Computed properties of Cd3ZnN (Pm-3m)

Cd3ZnN was modelled from Mn3ZnN (Pm-3m) by replacing Mn by Cd.

How was it computed?
PBE: plane-wave DFT (VASP), gave the structure
PET-OMat-S: machine-learned potential, relaxed for itself
SCAN: meta-GGA DFT (VASP), relaxed for itself

Computing times, on virtual CPUs of a shared server
Method | k-points | One run
PBE (VASP) | 9×9×9 | 60 s on 1 CPU
SCAN (VASP) | 9×9×9 | 2.8 min on 2 CPUs
PET-OMat-S | n/a | under 1 s on 1 CPU
One run is the wall time to compute the 5-atom cell from scratch, at fixed geometry with those k-points, plus any analysis of its bands, orbitals and charges, which differs between methods.

A machine-learned potential finds that this structure, once disturbed, distorts and gains at least 106 meV per atom. The density of states is a broadened average over interpolated bands, and can be 20% or more from the value at the Fermi level itself. PBE: This metal's shear constants change too much with the k-mesh or smearing to give.

Where are the atoms?
The crystal is cubic (Pm-3m). Its primitive cell in JSON:
{"lattice_angstrom": [[4.6357, 0.0, 0.0], [0.0, 4.6357, 0.0], [0.0, 0.0, 4.6357]], "species": ["N", "Cd", "Cd", "Cd", "Zn"], "fractional": [[0.5, 0.5, 0.5], [0.5, 0.0, 0.5], [0.0, 0.5, 0.5], [0.5, 0.5, 0.0], [0.0, 0.0, 0.0]]}

What is known of its stability?
At 0 K, PBE finds it unstable, with imaginary vibration at the zone centre (down to 39i cm⁻¹). In PBE it is unstable against its elements.

What does the calculation predict?
Formation energy (eV/atom): PBE gives 0.517, PET-OMat-S gives 0.477, SCAN gives 0.535
Volume per atom (Å³): PBE gives 19.92, PET-OMat-S gives 19.95, SCAN gives 18.99
Bulk modulus (GPa): PBE gives 60, PET-OMat-S gives 56
Density of states at E_F (states/eV per atom): PBE gives 0.47, SCAN gives 0.40
Highest phonon at Γ (cm⁻¹): PBE gives 346, PET-OMat-S gives 335

It has no band gap in PBE.